Relaxed structures: Ti5In4Ga

A uniaxial stress strained Ti5In4Ga along [110]. Positive strain is tensile. Indices refer to the conventional cell of the ordered crystal (P4/mmm). The atoms and the rest of the lattice relaxed, so that the only stress is the imposed one.

Ti5In4Ga (P4/mmm), relaxed in PBEsol (Quantum ESPRESSO):
{"group": "P4/mmm", "cell": {"a": 2.92, "c": 20.783}, "sites": [["Ga", "1d", 0.5, 0.5, 0.5], ["In", "2h", 0.5, 0.5, 0.1024], ["In", "2h", 0.5, 0.5, 0.3081], ["Ti", "1a", 0, 0, 0], ["Ti", "2g", 0, 0, 0.2047], ["Ti", "2g", 0, 0, 0.4129]]}

Ti5In4Ga (P4/mmm), -3% uniaxial strain along [110], relaxed in r2SCAN (VASP):
{"group": "Cmmm", "cell": {"a": 4.04, "b": 4.209, "c": 21.272}, "sites": [["Ga", "2c", 0, 0.5, 0.5], ["In", "4l", 0, 0.5, 0.1024], ["In", "4l", 0, 0.5, 0.3083], ["Ti", "2a", 0, 0, 0], ["Ti", "4k", 0, 0, 0.2048], ["Ti", "4k", 0, 0, 0.413]]}

Ti5In4Ga (P4/mmm), -3% uniaxial strain along [110], relaxed in PBEsol (Quantum ESPRESSO):
{"group": "Cmmm", "cell": {"a": 4.005, "b": 4.173, "c": 21.026}, "sites": [["Ga", "2c", 0, 0.5, 0.5], ["In", "4l", 0, 0.5, 0.1024], ["In", "4l", 0, 0.5, 0.3083], ["Ti", "2a", 0, 0, 0], ["Ti", "4k", 0, 0, 0.2049], ["Ti", "4k", 0, 0, 0.4129]]}

Ti5In4Ga (P4/mmm), -1.5% uniaxial strain along [110], relaxed in r2SCAN (VASP):
{"group": "Cmmm", "cell": {"a": 4.103, "b": 4.187, "c": 21.143}, "sites": [["Ga", "2c", 0, 0.5, 0.5], ["In", "4l", 0, 0.5, 0.1024], ["In", "4l", 0, 0.5, 0.3083], ["Ti", "2a", 0, 0, 0], ["Ti", "4k", 0, 0, 0.2047], ["Ti", "4k", 0, 0, 0.4131]]}

Ti5In4Ga (P4/mmm), -1.5% uniaxial strain along [110], relaxed in PBEsol (Quantum ESPRESSO):
{"group": "Cmmm", "cell": {"a": 4.067, "b": 4.15, "c": 20.899}, "sites": [["Ga", "2c", 0, 0.5, 0.5], ["In", "4l", 0, 0.5, 0.1023], ["In", "4l", 0, 0.5, 0.3082], ["Ti", "2a", 0, 0, 0], ["Ti", "4k", 0, 0, 0.2047], ["Ti", "4k", 0, 0, 0.4129]]}

Ti5In4Ga (P4/mmm), +1.5% uniaxial strain along [110], relaxed in r2SCAN (VASP):
{"group": "Cmmm", "cell": {"a": 4.145, "b": 4.228, "c": 20.957}, "sites": [["Ga", "2c", 0, 0.5, 0.5], ["In", "4l", 0, 0.5, 0.1025], ["In", "4l", 0, 0.5, 0.3082], ["Ti", "2a", 0, 0, 0], ["Ti", "4k", 0, 0, 0.2047], ["Ti", "4k", 0, 0, 0.4133]]}

Ti5In4Ga (P4/mmm), +1.5% uniaxial strain along [110], relaxed in PBEsol (Quantum ESPRESSO):
{"group": "Cmmm", "cell": {"a": 4.11, "b": 4.191, "c": 20.682}, "sites": [["Ga", "2c", 0, 0.5, 0.5], ["In", "4l", 0, 0.5, 0.1024], ["In", "4l", 0, 0.5, 0.3081], ["Ti", "2a", 0, 0, 0], ["Ti", "4k", 0, 0, 0.2046], ["Ti", "4k", 0, 0, 0.413]]}

Ti5In4Ga (P4/mmm), +3% uniaxial strain along [110], relaxed in r2SCAN (VASP):
{"group": "Cmmm", "cell": {"a": 4.128, "b": 4.29, "c": 20.862}, "sites": [["Ga", "2c", 0, 0.5, 0.5], ["In", "4l", 0, 0.5, 0.1025], ["In", "4l", 0, 0.5, 0.3081], ["Ti", "2a", 0, 0, 0], ["Ti", "4k", 0, 0, 0.2046], ["Ti", "4k", 0, 0, 0.4132]]}

Ti5In4Ga (P4/mmm), +3% uniaxial strain along [110], relaxed in PBEsol (Quantum ESPRESSO):
{"group": "Cmmm", "cell": {"a": 4.092, "b": 4.253, "c": 20.586}, "sites": [["Ga", "2c", 0, 0.5, 0.5], ["In", "4l", 0, 0.5, 0.1024], ["In", "4l", 0, 0.5, 0.308], ["Ti", "2a", 0, 0, 0], ["Ti", "4k", 0, 0, 0.2046], ["Ti", "4k", 0, 0, 0.4131]]}

Ti5In4Ga (P4/mmm), +3% uniaxial strain along [110], other dimensions held, relaxed in r2SCAN (VASP):
{"group": "Cmmm", "cell": {"a": 4.165, "b": 4.29, "c": 21.052}, "sites": [["Ga", "2c", 0, 0.5, 0.5], ["In", "4l", 0, 0.5, 0.1025], ["In", "4l", 0, 0.5, 0.3081], ["Ti", "2a", 0, 0, 0], ["Ti", "4k", 0, 0, 0.2046], ["Ti", "4k", 0, 0, 0.4134]]}

Ti5In4Ga (P4/mmm), +3% uniaxial strain along [110], other dimensions held, relaxed in PBEsol (Quantum ESPRESSO):
{"group": "Cmmm", "cell": {"a": 4.129, "b": 4.253, "c": 20.784}, "sites": [["Ga", "2c", 0, 0.5, 0.5], ["In", "4l", 0, 0.5, 0.1024], ["In", "4l", 0, 0.5, 0.3081], ["Ti", "2a", 0, 0, 0], ["Ti", "4k", 0, 0, 0.2046], ["Ti", "4k", 0, 0, 0.4132]]}
